Relaxed structures: CdHg5Te6

In CdHg5Te6, every Te atom was replaced by S or Se. Each began in the structure of CdHg5Te6, and the atoms and the lattice relaxed within its symmetry.

CdHg5S6 (P1), relaxed in PBEsol (VASP):
12
Lattice="4.0766 0.0682 -0.0867 -0.118 -7.1788 -0.0906 -1.7888 3.4405 -9.3488" pbc="T T T"
Hg 1.616 2.324 -9.427
S 0.061 -3.575 -7.989
S 2.167 0.032 -7.937
Hg 1.497 -2.503 -6.392
Hg -0.438 0.96 -6.264
S 1.053 -5.379 -4.795
S -0.93 -1.833 -4.732
Hg 3.301 -3.568 -3.25
Hg 1.26 -0.02 -3.154
S 3.129 -5.319 -1.636
S 1.096 -1.803 -1.567
Cd 1.186 -4.892 -0.101

CdHg5Se6 (P1), relaxed in r2SCAN (VASP):
12
Lattice="4.3106 0.1098 -0.1156 -0.1901 -7.6603 -0.118 -1.8024 3.6236 -9.8143" pbc="T T T"
Hg 1.807 2.5 -9.924
Se 0.1 -3.828 -8.429
Se 2.365 0.043 -8.381
Hg 1.618 -2.709 -6.751
Hg -0.394 0.958 -6.592
Se 1.077 -5.77 -5.067
Se -0.986 -2.003 -4.978
Hg 3.445 -3.792 -3.447
Hg 1.301 -0.021 -3.319
Se 3.269 -5.626 -1.741
Se 1.15 -1.894 -1.65
Cd 1.218 -5.194 -0.127

CdHg5Se6 (P1), relaxed in PBEsol (VASP):
12
Lattice="4.2328 0.0365 -0.0568 -0.0632 -7.3944 -0.0591 -1.9606 3.6046 -9.6522" pbc="T T T"
Se -0.052 -3.707 -8.161
Se 2.113 0.016 -8.136
Hg 1.458 -2.433 -6.544
Hg -0.572 1.118 -6.432
Se 1.16 -5.43 -4.903
Se -0.936 -1.77 -4.862
Hg -0.674 -3.726 -3.252
Hg 1.418 -0.014 -3.261
Se 3.258 -5.598 -1.66
Se 1.155 -1.942 -1.625
Cd 1.233 -5.125 -0.06
Hg 3.505 -1.228 -0.061
